Magnetic moments of Mn3Cu3GaO8 (C2/m)

The starting structure is that of Cu6InO8 (R-3m), with the Cu on one of its sites replaced by Mn, and In replaced by Ga.

Method
VASP relaxed the atoms and the lattice in PBE+U, with PBE PAW potentials (O, Mn_pv, Cu, Ga_d), a 520 eV cutoff, Gaussian smearing of 0.05 eV, U = 3.9 eV on Mn d and 4×4×4 k-points along the computed cell's own vectors. r2SCAN was run once at that geometry, with no U, from the same starting spins. The spins are collinear and spin–orbit coupling is left out, so no moment has an orbital part. An atom's moment is the part within a sphere round it, so the atoms' moments needn't add up to the cell's. In a test, such moments on V to Ni lay typically 0.2 to 0.4 μB from measured ordered moments. In a test, a search of spin orders like the one below ended with antiparallel spins for three in four known antiferromagnets, and with parallel ones for seven in eight ferromagnets.

Computing times, on virtual CPUs of a shared server
Method | k-points | Work | Runs | Total CPU time
PBE+U (VASP) | 4×4×4 | 1 cell of 15 atoms, relaxed | 10 | 3.2 h
r2SCAN (VASP) | 4×4×4 | 1 cell of 15 atoms, fixed geometry | 1 | 40 min
A total includes any relaxation, mostly from another method's geometry, and further runs for band edges, spin states, other properties or references, whose cells and meshes can differ.

The relaxed crystal lies within 0.1 Å of the higher symmetry R-3m. In a test of crystals so near a higher symmetry, about one in twenty had stopped over 1 meV per atom short of its minimum. In a metal, r2SCAN tends to overstate moments. The PBE+U formation energy is against the pure elements, each relaxed by the same method but with no U on Mn. It includes the fitted corrections of Wang et al. (2021) that the Materials Project uses: −0.687 eV for each O and −1.668 eV for each Mn. In a test on known compounds, such values lay typically 0.05 eV per atom from measured enthalpies, and over 0.18 in one case of ten. It doesn't show whether the crystal is stable against other compounds.

Results
Property | Method and value
Net spin moment of the 15-atom cell | PBE+U gives 2.83 μB, r2SCAN gives 2.79 μB
Formation energy | PBE+U gives −1.418 eV/atom
Volume | PBE+U gives 13.62 Å³ per atom

In PBE+U the state given has antiparallel spins that don't cancel, and no gap or one of under 0.1 eV. Its spins started with sizes of 5 μB on Mn. The crystal was first relaxed from a start with parallel spins, and one other pattern of signs was then tried at that geometry. That lay 46 meV per atom of Mn below the first state, so it was relaxed in its turn and is the one given. The first had parallel spins, with a net moment of 13.31 μB for this cell. An order that wasn't tried may lie lower. The relaxation kept the symmetry of the atoms and their starting spins. Any distortions of under 0.02 Å were then averaged out. The crystal started in the space group R-3m and ended in C2/m. That change may belong to this one state at 0 K, and need not be seen in a sample.

Structure
The crystal is monoclinic, C2/m (No. 12), with a = 11.136 Å, b = 6.445 Å, c = 6.801 Å, β = 123.2°. These and the sites are of the conventional cell, and the computed one has 15 atoms.

Element | Site | Position | Spin moment in PBE+U (μB) | Spin moment in r2SCAN (μB)
O | 4i | 0.1156, 0, 0.8400 | −0.04 | 0.01
O | 8j | 0.1378, 0.2544, 0.1593 | −0.11 | −0.07
O | 4i | 0.1609, 0, 0.4842 | −0.02 | 0.01
Mn | 4f | 1/4, 1/4, 1/2 | 3.92 | 3.52
Mn | 2c | 0, 0, 1/2 | −3.80 | −3.61
Cu | 4e | 1/4, 1/4, 0 | −0.29 | −0.02
Cu | 2b | 0, 1/2, 0 | −0.30 | −0.45
Ga | 2a | 0, 0, 0 | 0.01 | 0.01